Relaxed structures: SnSi4C5

One point defect at a time was put into SnSi4C5: Sn-on-Si antisite (site 3 of 4); H interstitial. The perfect cell has 30 atoms. Its lattice was held, and the atoms relaxed.

A neutral Sn-on-Si antisite (site 3 of 4) in SnSi4C5 (R3m), 30-atom cell, relaxed in PBE (GPAW):
30
Lattice="0 5.5387 0 -4.7967 -2.7694 0 0 -1.8462 13.1605" pbc="T T T"
C -3.211 -0.007 0.025
C -4.783 2.763 0.025
C -1.599 2.783 0.025
Si -1.599 -0.92 0.633
Si -3.195 1.845 0.639
Si -0.002 1.845 0.639
C -1.599 -0.92 2.522
C -3.196 1.845 2.536
C -0.002 1.845 2.536
Si -3.192 -0.003 3.129
Si -0.006 -0.003 3.129
Si -1.599 2.777 3.129
C -3.186 -0.008 4.974
C -0.012 -0.008 4.974
C -1.599 2.785 4.974
Sn -3.216 -1.856 5.88
Sn -4.779 0.913 5.88
Sn -1.599 0.944 5.878
C -3.367 -1.944 8.052
C -4.628 0.825 8.052
C -1.599 1.118 8.051
Sn -1.599 -0.923 8.708
Si -3.198 1.846 8.706
Si 0 1.846 8.706
C -3.197 1.846 10.637
C 0 1.846 10.637
C -1.599 -0.924 10.828
Si -3.21 -1.853 11.297
Si -4.785 0.917 11.297
Si -1.599 0.935 11.297

A neutral H interstitial in SnSi4C5 (R3m), 30-atom cell, spin-polarized, relaxed in PBE (GPAW):
31
Lattice="0 5.5387 0 -4.7967 -2.7694 0 0 -1.8462 13.1605" pbc="T T T"
C -3.146 -0.026 0.027
C -4.746 2.744 0.027
C -1.547 2.742 0.039
Si -4.737 -0.954 0.626
Si -1.547 -0.941 0.628
Si -3.154 1.816 0.626
C -4.734 -0.962 2.533
C -1.547 -0.952 2.533
C -3.157 1.808 2.533
Si -1.547 2.706 3.051
Si -4.739 -2.792 3.154
Si -3.152 -0.023 3.154
H -1.547 3.991 4.636
C -1.547 2.921 4.927
C -4.762 -2.73 5.025
C -3.129 0.039 5.025
Sn -1.547 0.992 6
Sn -3.2 -1.806 6.051
Sn -4.692 0.964 6.051
C -3.149 -1.874 8.228
C -4.742 0.896 8.228
C -1.547 0.906 8.214
Si -4.749 -0.949 8.808
Si -1.547 -0.943 8.792
Si -3.142 1.82 8.808
C -4.747 -0.95 10.702
C -1.547 -0.949 10.693
C -3.145 1.819 10.702
Si -3.145 -1.872 11.296
Si -4.746 0.897 11.296
Si -1.547 0.895 11.301
